Tetragonal CaCuSb2 from first principles

CaCuSb2 was derived from CaMnSb2 (P4/nmm) by replacing Mn by Cu.

The geometry is from r2SCAN (VASP, 500 eV cutoff) under symmetry constraints. Values from PBEsol (VASP) and the machine-learned potential PET-OMat-S follow a separate relaxation.

Computing times, on virtual CPUs of a shared Intel Xeon server
Method | k-points | One run
r2SCAN (VASP) | 8×8×4 | 3.9 min on 8 CPUs
PBEsol (VASP) | 8×8×4 | 3 min on 1 CPU
LAK (VASP) | 8×8×4 | 14 min on 2 CPUs
HSE06 (VASP) | 5×5×2 | 6.2 min on 16 CPUs
HSEsol (VASP) | 5×5×2 | 7.5 min on 16 CPUs
PET-OMat-S | n/a | under 1 s on 1 CPU
One run is the wall time to compute the 8-atom cell from scratch, at fixed geometry with those k-points, plus any analysis of its bands, orbitals and charges, which differs between methods.

The density of states is a broadened average over interpolated bands, and can be 20% or more from the value at the Fermi level itself.

Property | Method and value
Formation energy (eV/atom) | r2SCAN gives −0.549, PBEsol gives −0.507, PET-OMat-S gives −0.474
Volume per atom (Å³) | r2SCAN gives 24.08, PBEsol gives 22.93, PET-OMat-S gives 23.98
Density of states at E_F (states/eV per atom) | r2SCAN gives 0.43, PBEsol gives 0.42

It has no band gap in r2SCAN, and the states at the Fermi level are mainly Sb p and Cu d.

At 0 K, PBEsol finds it unstable, with imaginary vibration at the zone centre (down to 52i cm⁻¹).

The crystal is tetragonal (P4/nmm). Its primitive cell in extended XYZ format, in Å:
8
Lattice="-4.3603 0 0 0 -4.3603 0 0 0 10.1318" pbc="T T T"
Ca -2.18 0 2.477
Ca 0 -2.18 7.655
Cu 0 0 0
Cu -2.18 -2.18 0
Sb 0 0 5.066
Sb -2.18 -2.18 5.066
Sb -2.18 0 8.682
Sb 0 -2.18 1.449